Relaxed structures: NaBH4

In NaBH4, one B atom in 8 was replaced by Al, Zn or Ga. All runs used one cell of 48 atoms, in which the atoms and the lattice relaxed.

NaBH4 (P42/nmc), relaxed in r2SCAN (VASP):
{"group": "P4_2/nmc", "origin": 2, "cell": {"a": 4.27, "c": 5.777}, "sites": [["B", "2a", 0.25, 0.75, 0.25], ["H", "8g", 0.0162, 0.75, 0.1289], ["Na", "2b", 0.25, 0.75, 0.75]]}

NaBH4 (P42/nmc), relaxed in PBEsol (GPAW):
{"group": "P4_2/nmc", "origin": 2, "cell": {"a": 4.242, "c": 5.775}, "sites": [["B", "2a", 0.25, 0.75, 0.25], ["H", "8g", 0.0125, 0.75, 0.1281], ["Na", "2b", 0.25, 0.75, 0.75]]}

Al substituting for B in NaBH4 (P42/nmc), 1 in 8, relaxed in r2SCAN (VASP):
48
Lattice="4.3784 4.3826 5.8344 -4.3858 4.4024 -5.8437 -4.414 4.3899 5.8555" pbc="T T T"
H -5.093 5.429 -3.932
Al -4.371 4.409 -2.93
H -3.372 5.17 -1.937
H -5.529 6.319 -1.043
H -1.302 2.199 -0.747
H -1.098 6.596 -0.551
H -3.034 7.072 -0.464
B -6.448 6.496 -0.256
Na -8.604 8.62 -0.074
Na -0.072 4.303 -0.024
B -2.058 6.763 0.196
H -6.299 7.555 0.328
H -2.312 3.324 0.548
H -2.284 5.707 0.768
H -1.801 7.645 1.004
H 0.793 7.747 1.983
H 0.016 5.389 2.132
H -0.07 3.383 2.244
H -4.403 5.356 2.226
H -4.442 7.749 2.186
H -4.367 9.742 2.261
Na -6.444 6.45 2.816
B -0.008 4.424 2.878
B -4.42 8.721 2.933
Na -2.338 6.444 3.036
Na 2.275 2.378 3.091
H -3.36 4.332 3.567
H 1.009 4.423 3.563
H -0.984 4.499 3.613
H -5.441 8.744 3.601
H -3.433 8.653 3.647
H -1.058 8.05 3.843
H 1.116 6.923 4.811
H -3.138 10.894 4.985
H -3.275 6.42 5.292
H -1.288 6.304 5.466
B 1.996 6.734 5.638
Na -0.03 4.428 5.829
Na -0.087 8.749 5.907
B -2.332 6.447 6.075
H 1.754 5.738 6.292
H -2.105 9.964 6.393
H -2.319 7.537 6.629
H -2.463 5.554 6.901
H -0.093 7.745 8.071
Na 2.019 6.645 8.564
B -0.02 8.745 8.764
H -0.972 8.786 9.525

Al substituting for B in NaBH4 (P42/nmc), 1 in 8, relaxed in PBEsol (GPAW):
48
Lattice="4.3459 4.3555 5.8243 -4.3503 4.362 -5.8259 -4.3726 4.3598 5.8411" pbc="T T T"
H -5.042 5.426 -3.937
Al -4.34 4.374 -2.922
H -3.299 5.111 -1.922
H -5.459 6.27 -1.022
H -1.271 2.183 -0.758
H -1.072 6.566 -0.562
H -3.044 6.951 -0.467
B -6.395 6.428 -0.231
Na -8.586 8.598 -0.076
Na -0.036 4.3 -0.012
B -2.041 6.702 0.195
H -6.254 7.479 0.389
H -2.274 3.313 0.556
H -2.213 5.633 0.784
H -1.817 7.614 0.998
H 0.754 7.647 1.958
H -0.037 3.338 2.235
H -4.338 5.346 2.214
H 0.014 5.369 2.158
H -4.381 7.687 2.182
H -4.355 9.698 2.237
Na -6.371 6.431 2.816
B -0.002 4.38 2.89
B -4.378 8.674 2.925
Na -2.284 6.385 3.031
Na 2.254 2.363 3.052
H -3.322 4.294 3.577
H -0.999 4.421 3.618
H 1.013 4.389 3.595
H -3.374 8.633 3.635
H -5.405 8.683 3.603
H -1.086 8.02 3.867
H 1.088 6.869 4.81
H -3.123 10.816 4.99
H -3.28 6.392 5.266
H -1.274 6.257 5.406
B 1.991 6.687 5.632
Na -0.023 4.379 5.821
Na -0.047 8.711 5.902
B -2.317 6.389 6.041
H 1.768 5.681 6.298
H -2.094 9.838 6.388
H -2.285 7.478 6.619
H -2.443 5.47 6.856
H -0.085 7.69 8.036
Na 2.001 6.603 8.571
B -0.011 8.695 8.741
H -0.986 8.743 9.488

Zn substituting for B in NaBH4 (P42/nmc), 1 in 8, spin-polarized, relaxed in r2SCAN (VASP):
{"group": "I-4m2", "cell": {"a": 8.644, "c": 11.754}, "sites": [["B", "2a", 0, 0, 0], ["B", "4f", 0, 0.5, 0.5002], ["B", "8h", 0.2472, 0.2528, 0.75], ["H", "8i", 0, 0.1157, 0.9407], ["H", "8i", 0, 0.1407, 0.4118], ["H", "8i", 0, 0.3843, 0.9401], ["H", "8i", 0, 0.3845, 0.4401], ["H", "16j", 0.1314, 0.2528, 0.6904], ["H", "16j", 0.137, 0.2477, 0.1903], ["Na", "2c", 0, 0.5, 0.25], ["Na", "2d", 0, 0.5, 0.75], ["Na", "4e", 0, 0, 0.2406], ["Na", "8g", 0.2456, 0.2456, 0], ["Zn", "2b", 0, 0, 0.5]]}

Zn substituting for B in NaBH4 (P42/nmc), 1 in 8, spin-polarized, relaxed in PBEsol (GPAW):
{"group": "I-4m2", "cell": {"a": 8.561, "c": 11.736}, "sites": [["B", "2a", 0, 0, 0], ["B", "4f", 0, 0.5, 0.5001], ["B", "8h", 0.2475, 0.2525, 0.75], ["H", "8i", 0, 0.1178, 0.9401], ["H", "8i", 0, 0.144, 0.4121], ["H", "8i", 0, 0.3822, 0.4394], ["H", "8i", 0, 0.3822, 0.9398], ["H", "16j", 0.1295, 0.2524, 0.6899], ["H", "16j", 0.1347, 0.2481, 0.1897], ["Na", "2c", 0, 0.5, 0.25], ["Na", "2d", 0, 0.5, 0.75], ["Na", "4e", 0, 0, 0.2423], ["Na", "8g", 0.2455, 0.2455, 0], ["Zn", "2b", 0, 0, 0.5]]}

Ga substituting for B in NaBH4 (P42/nmc), 1 in 8, relaxed in r2SCAN (VASP):
{"group": "I-4m2", "cell": {"a": 8.738, "c": 11.678}, "sites": [["B", "2a", 0, 0, 0], ["B", "4f", 0, 0.5, 0.0014], ["B", "8h", 0.2467, 0.2533, 0.75], ["Ga", "2b", 0, 0, 0.5], ["H", "8i", 0, 0.1146, 0.9404], ["H", "8i", 0, 0.1458, 0.4224], ["H", "8i", 0, 0.3855, 0.941], ["H", "8i", 0, 0.3859, 0.439], ["H", "16j", 0.1331, 0.2539, 0.6892], ["H", "16j", 0.1375, 0.2465, 0.191], ["Na", "2c", 0, 0.5, 0.25], ["Na", "2d", 0, 0.5, 0.75], ["Na", "4e", 0, 0, 0.2418], ["Na", "8g", 0.2437, 0.2437, 0]]}

Ga substituting for B in NaBH4 (P42/nmc), 1 in 8, relaxed in PBEsol (GPAW):
{"group": "I-4m2", "cell": {"a": 8.675, "c": 11.657}, "sites": [["B", "2a", 0, 0, 0], ["B", "4f", 0, 0.5, 0.0012], ["B", "8h", 0.2467, 0.2533, 0.75], ["Ga", "2b", 0, 0, 0.5], ["H", "8i", 0, 0.1164, 0.9399], ["H", "8i", 0, 0.1515, 0.4201], ["H", "8i", 0, 0.3837, 0.9403], ["H", "8i", 0, 0.3838, 0.4388], ["H", "16j", 0.1312, 0.2535, 0.6888], ["H", "16j", 0.1357, 0.2468, 0.1905], ["Na", "2c", 0, 0.5, 0.25], ["Na", "2d", 0, 0.5, 0.75], ["Na", "4e", 0, 0, 0.2419], ["Na", "8g", 0.2431, 0.2431, 0]]}
